Relaxed structures: Ga5AsSb4

The amount of Te in Ga5AsSb4 was varied, by putting it in place of one Sb atom (site 1 of 4) in cells of 40 and 10 atoms. In each cell the atoms and the lattice relaxed.

Te substituting for Sb (site 1 of 4) in Ga5AsSb4 (R3m), 6.25% Te, relaxed in PBEsol:
{"group": "R3m", "cell": {"a": 8.558, "c": 52.234}, "sites": [["As", "3a", 0, 0, 0.5499], ["As", "9b", 0.1667, 0.3334, 0.8828], ["Ga", "3a", 0, 0, 0.2034], ["Ga", "3a", 0, 0, 0.4018], ["Ga", "3a", 0, 0, 0.5969], ["Ga", "3a", 0, 0, 0.8021], ["Ga", "3a", 0, 0, 0.9975], ["Ga", "9b", 0.0005, 0.5002, 0.2036], ["Ga", "9b", 0.001, 0.5005, 0.5963], ["Ga", "9b", 0.0018, 0.5009, 0.4003], ["Ga", "9b", 0.167, 0.334, 0.1352], ["Ga", "9b", 0.1725, 0.3449, 0.3308], ["Sb", "3a", 0, 0, 0.1522], ["Sb", "3a", 0, 0, 0.7513], ["Sb", "3a", 0, 0, 0.9472], ["Sb", "9b", 0.0003, 0.5001, 0.1525], ["Sb", "9b", 0.0017, 0.5008, 0.9472], ["Sb", "9b", 0.0025, 0.5013, 0.7509], ["Sb", "9b", 0.1685, 0.337, 0.683], ["Te", "3a", 0, 0, 0.3493]]}

Te substituting for Sb (site 1 of 4) in Ga5AsSb4 (R3m), 25% Te, relaxed in PBEsol:
10
Lattice="-4.3285 0 0 -2.1642 -3.7486 0 0 -2.4991 17.4456" pbc="T T T"
Te -2.164 -1.25 0.876
Ga -2.164 -1.25 3.612
Sb -4.328 -2.499 4.434
Ga -4.328 -2.499 7.118
Sb -2.164 -3.749 7.98
Ga -2.164 -3.749 10.666
As -4.328 -4.998 11.279
Ga -4.328 -4.998 13.729
Sb -4.328 -2.499 14.622
Ga -4.328 -2.499 17.273
